Relaxed structures: Na2CdSnS4

Films of Na2CdSnS4 with (100) faces were cut to different thicknesses. Each has the bulk's composition, and bare surfaces. The in-plane lattice was held at the bulk's, and all atoms relaxed.

Na2CdSnS4 (I-4), relaxed in PBEsol:
{"group": "I-4", "cell": {"a": 6.443, "c": 10.142}, "sites": [["Cd", "2b", 0, 0, 0.5], ["Na", "2a", 0, 0, 0], ["Na", "2d", 0, 0.5, 0.75], ["S", "8g", 0.2107, 0.2632, 0.3749], ["Sn", "2c", 0, 0.5, 0.25]]}

The (100) surface of Na2CdSnS4 (I-4), 6.4 Å film, relaxed in PBEsol:
16
Lattice="6.4427 0 0 0 10.1444 0 0 0 19.2704" pbc="T T F"
S 1.452 8.841 6.596
S 5.622 5.684 6.84
Na 0.06 3.306 7.778
Sn 0.087 7.498 8.001
Cd 2.871 9.783 8.314
Na 3.567 5.903 8.563
S 1.842 1.696 9.294
S 4.89 8.809 9.317
S 4.774 3.737 9.954
S 1.379 6.768 9.977
Na 6.097 0.831 10.707
Cd 0.35 4.711 10.956
Sn 3.134 2.425 11.269
Na 3.161 8.379 11.492
S 4.042 0.612 12.431
S 1.77 3.769 12.674

The (100) surface of Na2CdSnS4 (I-4), 9.7 Å film, relaxed in PBEsol:
24
Lattice="6.4427 0 0 0 10.1444 0 0 0 22.4901" pbc="T T F"
S 5.387 5.901 6.475
S 1.343 8.9 6.895
Na 2.856 6.523 6.969
Sn 6.242 7.423 8.041
Na 0.119 3.811 8.054
Cd 2.785 9.635 8.731
S 1.329 6.073 9.348
S 1.772 1.525 9.713
S 4.792 8.572 9.65
S 4.538 4.141 9.848
Na 0 0.075 11.245
Sn 3.221 2.715 11.245
Cd 0 4.977 11.245
Na 3.221 6.573 11.245
S 1.905 4.141 12.642
S 4.671 1.525 12.777
S 1.651 8.572 12.84
S 5.113 6.073 13.142
Cd 3.658 9.635 13.759
Na 6.324 3.811 14.436
Sn 0.201 7.423 14.449
Na 3.586 6.523 15.521
S 5.1 8.9 15.595
S 1.056 5.901 16.016

The (100) surface of Na2CdSnS4 (I-4), 9.7 Å film, relaxed in r2SCAN:
24
Lattice="6.4464 0 0 0 10.2867 0 0 0 22.4901" pbc="T T F"
S 5.362 6.053 6.445
Na 2.803 6.633 6.89
S 1.32 9.031 6.913
Na 0.059 3.926 7.992
Sn 6.234 7.533 8.041
Cd 2.79 9.76 8.754
S 1.319 6.148 9.312
S 1.774 1.534 9.726
S 4.799 8.657 9.677
S 4.535 4.16 9.855
Na 0 0.063 11.245
Sn 3.223 2.729 11.245
Cd 0 5.039 11.245
Na 3.223 6.602 11.245
S 1.911 4.16 12.635
S 4.672 1.534 12.764
S 1.647 8.657 12.813
S 5.127 6.148 13.178
Cd 3.656 9.76 13.737
Sn 0.212 7.533 14.449
Na 6.388 3.926 14.498
Na 3.643 6.633 15.6
S 5.126 9.031 15.577
S 1.084 6.053 16.045

The (100) surface of Na2CdSnS4 (I-4), 12.9 Å film, relaxed in PBEsol:
32
Lattice="6.4427 0 0 0 10.1444 0 0 0 25.7099" pbc="T T F"
S 5.459 5.772 6.608
S 1.466 8.697 6.834
Na 2.972 6.335 7.345
Sn 6.295 7.394 8.073
Na 0.023 3.829 8.341
Cd 2.788 9.787 8.566
S 1.745 1.679 9.507
S 4.822 8.746 9.482
S 1.282 6.174 9.633
S 4.392 4.441 10.111
Na 0.098 0.053 11.074
Sn 3.1 2.765 11.219
Na 3.38 7.048 11.247
Cd 6.407 5.09 11.52
S 4.524 1.277 12.419
S 1.55 3.669 12.83
S 1.671 8.742 12.88
S 5.14 6.349 13.291
Cd 3.257 0.018 14.19
Na 6.284 1.975 14.463
Sn 0.122 7.837 14.491
Na 3.124 5.125 14.636
S 5.272 9.513 15.599
S 1.94 1.101 16.077
S 4.842 3.674 16.228
S 1.476 6.751 16.203
Cd 0.434 4.715 17.144
Na 3.198 8.901 17.369
Sn 3.369 2.322 17.637
Na 0.249 1.263 18.365
S 1.755 3.624 18.876
S 4.205 0.699 19.102

The (100) surface of Na2CdSnS4 (I-4), 12.9 Å film, relaxed in r2SCAN:
32
Lattice="6.4464 0 0 0 10.2867 0 0 0 25.7099" pbc="T T F"
S 5.453 5.889 6.579
S 1.439 8.842 6.845
Na 2.954 6.464 7.296
Sn 6.292 7.495 8.056
Na 0.017 3.911 8.305
Cd 2.778 9.942 8.584
S 1.73 1.71 9.536
S 4.805 8.817 9.48
S 1.27 6.248 9.598
S 4.399 4.452 10.113
Na 0.05 0.041 11.05
Sn 3.099 2.798 11.233
Na 3.354 7.108 11.236
Cd 6.414 5.149 11.527
S 4.533 1.316 12.425
S 1.578 3.733 12.854
S 1.645 8.876 12.855
S 5.137 6.459 13.285
Cd 3.256 0.006 14.183
Na 6.315 1.965 14.474
Sn 0.124 7.941 14.477
Na 3.173 5.184 14.66
S 5.27 9.595 15.597
S 1.953 1.104 16.112
S 4.865 3.674 16.23
S 1.493 6.853 16.174
Cd 0.445 4.799 17.126
Na 3.207 9.054 17.405
Sn 3.378 2.352 17.653
Na 0.269 1.321 18.414
S 1.784 3.699 18.865
S 4.217 0.746 19.131

The (100) surface of Na2CdSnS4 (I-4), 16.1 Å film, relaxed in PBEsol:
40
Lattice="6.4427 0 0 0 10.1444 0 0 0 28.9296" pbc="T T F"
S 5.458 5.718 6.671
S 1.453 8.635 6.772
Na 2.997 6.309 7.467
Sn 6.294 7.389 8.079
Na 0.068 3.788 8.365
Cd 2.75 9.781 8.471
S 4.786 8.779 9.421
S 1.72 1.622 9.503
S 1.271 6.249 9.703
S 4.368 4.3 10.062
Na 6.372 0.183 11.034
Sn 3.054 2.697 11.24
Na 3.142 7.482 11.364
Cd 6.299 5.108 11.484
S 4.436 1.264 12.584
S 1.451 3.648 12.76
S 4.992 6.498 13.109
S 1.426 9.164 13.058
Cd 3.221 0.093 14.465
Na 0 1.931 14.465
Na 3.221 4.88 14.465
Sn 0 7.824 14.465
S 1.451 6.498 15.821
S 5.016 9.164 15.871
S 4.992 3.648 16.169
S 2.007 1.264 16.346
Cd 0.143 5.108 17.445
Na 3.301 7.482 17.566
Sn 3.388 2.697 17.689
Na 0.07 0.183 17.895
S 2.075 4.3 18.867
S 5.171 6.249 19.227
S 4.723 1.622 19.427
S 1.657 8.779 19.509
Cd 3.693 9.781 20.459
Na 6.375 3.788 20.564
Sn 0.149 7.389 20.851
Na 3.446 6.309 21.462
S 4.99 8.635 22.158
S 0.985 5.718 22.258

The (100) surface of Na2CdSnS4 (I-4), 16.1 Å film, relaxed in r2SCAN:
40
Lattice="6.4464 0 0 0 10.2867 0 0 0 28.9296" pbc="T T F"
S 5.464 5.823 6.65
S 1.452 8.751 6.759
Na 3.004 6.415 7.471
Sn 6.303 7.491 8.052
Na 0.074 3.869 8.34
Cd 2.747 9.947 8.45
S 4.784 8.876 9.391
S 1.706 1.65 9.511
S 1.259 6.348 9.693
S 4.384 4.3 10.066
Na 6.353 0.161 11.013
Sn 3.053 2.719 11.243
Na 3.136 7.598 11.352
Cd 6.301 5.177 11.5
S 4.44 1.279 12.572
S 1.472 3.694 12.77
S 1.41 9.278 13.045
S 4.986 6.612 13.119
Cd 3.223 0.079 14.465
Na 0 1.964 14.465
Na 3.223 4.973 14.465
Sn 0 7.938 14.465
S 1.46 6.612 15.811
S 5.036 9.278 15.884
S 4.974 3.694 16.159
S 2.007 1.279 16.358
Cd 0.146 5.177 17.429
Na 3.31 7.598 17.577
Sn 3.393 2.719 17.687
Na 0.093 0.161 17.917
S 2.062 4.3 18.864
S 5.188 6.348 19.237
S 4.74 1.65 19.419
S 1.662 8.876 19.539
Cd 3.7 9.947 20.48
Na 6.372 3.869 20.589
Sn 0.144 7.491 20.877
Na 3.442 6.415 21.458
S 4.994 8.751 22.171
S 0.983 5.823 22.28
